Relaxed structures: Ba2HfTiRh2P4

In Ba2HfTiRh2P4, every P atom was replaced by As or Sb. Each began in the structure of Ba2HfTiRh2P4, and the atoms and the lattice relaxed within its symmetry.

Ba2HfTiRh2P4 (C222), relaxed in AM05 (VASP):
{"group": "C222", "cell": {"a": 5.624, "b": 13.052, "c": 5.625}, "sites": [["Ba", "4k", 0.25, 0.25, 0.7496], ["Hf", "2a", 0, 0, 0], ["P", "8l", 0.2423, 0.3895, 0.258], ["Rh", "2b", 0, 0.5, 0], ["Rh", "2d", 0, 0, 0.5], ["Ti", "2c", 0, 0.5, 0.5]]}

Ba2HfTiRh2P4 (C222), relaxed in mBEEF (VASP):
{"group": "C222", "cell": {"a": 5.648, "b": 13.423, "c": 5.651}, "sites": [["Ba", "4k", 0.25, 0.25, 0.7519], ["Hf", "2c", 0, 0.5, 0.5], ["P", "8l", 0.2431, 0.1073, 0.2431], ["Rh", "2b", 0, 0.5, 0], ["Rh", "2d", 0, 0, 0.5], ["Ti", "2a", 0, 0, 0]]}

Ba2HfTiRh2P4 (C222), relaxed in HISS+SOC (our DFT code):
{"group": "C222", "cell": {"a": 5.603, "b": 13.465, "c": 5.603}, "sites": [["Ba", "4k", 0.25, 0.25, 0.7513], ["Hf", "2c", 0, 0.5, 0.5], ["P", "8l", 0.2414, 0.1088, 0.2413], ["Rh", "2b", 0, 0.5, 0], ["Rh", "2d", 0, 0, 0.5], ["Ti", "2a", 0, 0, 0]]}

Ba2HfTiRh2P4 (C222), relaxed in LDA (SIESTA):
{"group": "C222", "cell": {"a": 5.602, "b": 12.88, "c": 5.604}, "sites": [["Ba", "4k", 0.25, 0.25, 0.7498], ["Hf", "2a", 0, 0, 0], ["P", "8l", 0.2426, 0.3882, 0.2578], ["Rh", "2b", 0, 0.5, 0], ["Rh", "2d", 0, 0, 0.5], ["Ti", "2c", 0, 0.5, 0.5]]}

Ba2HfTiRh2As4 (C222), relaxed in PBEsol (our DFT code):
{"group": "C222", "cell": {"a": 5.7, "b": 13.555, "c": 5.701}, "sites": [["As", "8l", 0.2424, 0.1161, 0.2417], ["Ba", "4k", 0.25, 0.25, 0.7485], ["Hf", "2c", 0, 0.5, 0.5], ["Rh", "2b", 0, 0.5, 0], ["Rh", "2d", 0, 0, 0.5], ["Ti", "2a", 0, 0, 0]]}

Ba2HfTiRh2As4 (C222), relaxed in r2SCAN+SOC (our DFT code):
{"group": "C222", "cell": {"a": 5.741, "b": 13.906, "c": 5.74}, "sites": [["As", "8l", 0.2427, 0.1136, 0.2424], ["Ba", "4k", 0.25, 0.25, 0.7495], ["Hf", "2c", 0, 0.5, 0.5], ["Rh", "2b", 0, 0.5, 0], ["Rh", "2d", 0, 0, 0.5], ["Ti", "2a", 0, 0, 0]]}

Ba2HfTiRh2As4 (C222), relaxed in mBEEF (VASP):
{"group": "C222", "cell": {"a": 5.729, "b": 13.864, "c": 5.731}, "sites": [["As", "8l", 0.2435, 0.1116, 0.2433], ["Ba", "4k", 0.25, 0.25, 0.7503], ["Hf", "2c", 0, 0.5, 0.5], ["Rh", "2b", 0, 0.5, 0], ["Rh", "2d", 0, 0, 0.5], ["Ti", "2a", 0, 0, 0]]}

Ba2HfTiRh2As4 (C222), relaxed in HSE06 (our DFT code):
{"group": "C222", "cell": {"a": 5.71, "b": 13.93, "c": 5.707}, "sites": [["As", "8l", 0.2418, 0.1139, 0.2414], ["Ba", "4k", 0.25, 0.25, 0.7494], ["Hf", "2c", 0, 0.5, 0.5], ["Rh", "2b", 0, 0.5, 0], ["Rh", "2d", 0, 0, 0.5], ["Ti", "2a", 0, 0, 0]]}

Ba2HfTiRh2As4 (C222), relaxed in HISS+SOC (our DFT code):
{"group": "C222", "cell": {"a": 5.675, "b": 14.017, "c": 5.675}, "sites": [["As", "8l", 0.2417, 0.1134, 0.2414], ["Ba", "4k", 0.25, 0.25, 0.7496], ["Hf", "2c", 0, 0.5, 0.5], ["Rh", "2b", 0, 0.5, 0], ["Rh", "2d", 0, 0, 0.5], ["Ti", "2a", 0, 0, 0]]}

Ba2HfTiRh2As4 (C222), relaxed in LDA (SIESTA):
{"group": "C222", "cell": {"a": 5.66, "b": 13.473, "c": 5.658}, "sites": [["As", "8l", 0.2429, 0.1174, 0.2423], ["Ba", "4k", 0.25, 0.25, 0.7485], ["Hf", "2c", 0, 0.5, 0.5], ["Rh", "2b", 0, 0.5, 0], ["Rh", "2d", 0, 0, 0.5], ["Ti", "2a", 0, 0, 0]]}

Ba2HfTiRh2Sb4 (C222), relaxed in PBEsol (our DFT code):
{"group": "C222", "cell": {"a": 5.92, "b": 14.605, "c": 5.923}, "sites": [["Ba", "4k", 0.25, 0.25, 0.7457], ["Hf", "2c", 0, 0.5, 0.5], ["Rh", "2b", 0, 0.5, 0], ["Rh", "2d", 0, 0, 0.5], ["Sb", "8l", 0.2429, 0.1193, 0.2414], ["Ti", "2a", 0, 0, 0]]}

Ba2HfTiRh2Sb4 (C222), relaxed in AM05 (VASP):
{"group": "C222", "cell": {"a": 5.924, "b": 14.612, "c": 5.927}, "sites": [["Ba", "4k", 0.25, 0.25, 0.7543], ["Hf", "2a", 0, 0, 0], ["Rh", "2b", 0, 0.5, 0], ["Rh", "2d", 0, 0, 0.5], ["Sb", "8l", 0.243, 0.3811, 0.2585], ["Ti", "2c", 0, 0.5, 0.5]]}

Ba2HfTiRh2Sb4 (C222), relaxed in mBEEF (VASP):
{"group": "C222", "cell": {"a": 5.973, "b": 14.761, "c": 5.978}, "sites": [["Ba", "4k", 0.25, 0.25, 0.7479], ["Hf", "2c", 0, 0.5, 0.5], ["Rh", "2b", 0, 0.5, 0], ["Rh", "2d", 0, 0, 0.5], ["Sb", "8l", 0.2438, 0.1153, 0.2431], ["Ti", "2a", 0, 0, 0]]}

Ba2HfTiRh2Sb4 (C222), relaxed in HSE06 (our DFT code):
{"group": "C222", "cell": {"a": 5.922, "b": 15.103, "c": 5.919}, "sites": [["Ba", "4k", 0.25, 0.25, 0.7468], ["Hf", "2c", 0, 0.5, 0.5], ["Rh", "2b", 0, 0.5, 0], ["Rh", "2d", 0, 0, 0.5], ["Sb", "8l", 0.2423, 0.1167, 0.2414], ["Ti", "2a", 0, 0, 0]]}

Ba2HfTiRh2Sb4 (C222), relaxed in HISS+SOC (our DFT code):
{"group": "C222", "cell": {"a": 5.882, "b": 15.247, "c": 5.879}, "sites": [["Ba", "4k", 0.25, 0.25, 0.7471], ["Hf", "2c", 0, 0.5, 0.5], ["Rh", "2b", 0, 0.5, 0], ["Rh", "2d", 0, 0, 0.5], ["Sb", "8l", 0.2423, 0.1161, 0.2416], ["Ti", "2a", 0, 0, 0]]}

Ba2HfTiRh2Sb4 (C222), relaxed in LDA (SIESTA):
{"group": "C222", "cell": {"a": 5.864, "b": 14.569, "c": 5.863}, "sites": [["Ba", "4k", 0.25, 0.25, 0.7458], ["Hf", "2c", 0, 0.5, 0.5], ["Rh", "2b", 0, 0.5, 0], ["Rh", "2d", 0, 0, 0.5], ["Sb", "8l", 0.2434, 0.1204, 0.242], ["Ti", "2a", 0, 0, 0]]}

Ba2HfTiRh2As4 (C222), held on the lattice of Ba2HfTiRh2P4, relaxed in r2SCAN (our DFT code):
{"group": "C222", "cell": {"a": 5.667, "b": 13.384, "c": 5.666}, "sites": [["As", "8l", 0.2426, 0.1173, 0.2419], ["Ba", "4k", 0.25, 0.25, 0.7481], ["Hf", "2c", 0, 0.5, 0.5], ["Rh", "2b", 0, 0.5, 0], ["Rh", "2d", 0, 0, 0.5], ["Ti", "2a", 0, 0, 0]]}

Ba2HfTiRh2As4 (C222), held on the lattice of Ba2HfTiRh2P4, relaxed in PBEsol (our DFT code):
{"group": "C222", "cell": {"a": 5.626, "b": 13.036, "c": 5.627}, "sites": [["As", "8l", 0.2424, 0.1201, 0.2412], ["Ba", "4k", 0.25, 0.25, 0.7469], ["Hf", "2c", 0, 0.5, 0.5], ["Rh", "2b", 0, 0.5, 0], ["Rh", "2d", 0, 0, 0.5], ["Ti", "2a", 0, 0, 0]]}

Ba2HfTiRh2As4 (C222), held on the lattice of Ba2HfTiRh2P4, relaxed in r2SCAN+SOC (our DFT code):
{"group": "C222", "cell": {"a": 5.666, "b": 13.379, "c": 5.666}, "sites": [["As", "8l", 0.2426, 0.1173, 0.242], ["Ba", "4k", 0.25, 0.25, 0.7481], ["Hf", "2c", 0, 0.5, 0.5], ["Rh", "2b", 0, 0.5, 0], ["Rh", "2d", 0, 0, 0.5], ["Ti", "2a", 0, 0, 0]]}

Ba2HfTiRh2As4 (C222), held on the lattice of Ba2HfTiRh2P4, relaxed in mBEEF (VASP):
{"group": "C222", "cell": {"a": 5.648, "b": 13.423, "c": 5.651}, "sites": [["As", "8l", 0.2433, 0.1153, 0.2428], ["Ba", "4k", 0.25, 0.25, 0.749], ["Hf", "2c", 0, 0.5, 0.5], ["Rh", "2b", 0, 0.5, 0], ["Rh", "2d", 0, 0, 0.5], ["Ti", "2a", 0, 0, 0]]}

Ba2HfTiRh2As4 (C222), held on the lattice of Ba2HfTiRh2P4, relaxed in HSE06 (our DFT code):
{"group": "C222", "cell": {"a": 5.632, "b": 13.398, "c": 5.631}, "sites": [["As", "8l", 0.2419, 0.1178, 0.2411], ["Ba", "4k", 0.25, 0.25, 0.7477], ["Hf", "2c", 0, 0.5, 0.5], ["Rh", "2b", 0, 0.5, 0], ["Rh", "2d", 0, 0, 0.5], ["Ti", "2a", 0, 0, 0]]}

Ba2HfTiRh2As4 (C222), held on the lattice of Ba2HfTiRh2P4, relaxed in HISS+SOC (our DFT code):
{"group": "C222", "cell": {"a": 5.603, "b": 13.464, "c": 5.603}, "sites": [["As", "8l", 0.2419, 0.1172, 0.2412], ["Ba", "4k", 0.25, 0.25, 0.7479], ["Hf", "2c", 0, 0.5, 0.5], ["Rh", "2b", 0, 0.5, 0], ["Rh", "2d", 0, 0, 0.5], ["Ti", "2a", 0, 0, 0]]}

Ba2HfTiRh2As4 (C222), held on the lattice of Ba2HfTiRh2P4, relaxed in LDA (SIESTA):
{"group": "C222", "cell": {"a": 5.602, "b": 12.879, "c": 5.604}, "sites": [["As", "8l", 0.2429, 0.1212, 0.2418], ["Ba", "4k", 0.25, 0.25, 0.7472], ["Hf", "2c", 0, 0.5, 0.5], ["Rh", "2b", 0, 0.5, 0], ["Rh", "2d", 0, 0, 0.5], ["Ti", "2a", 0, 0, 0]]}
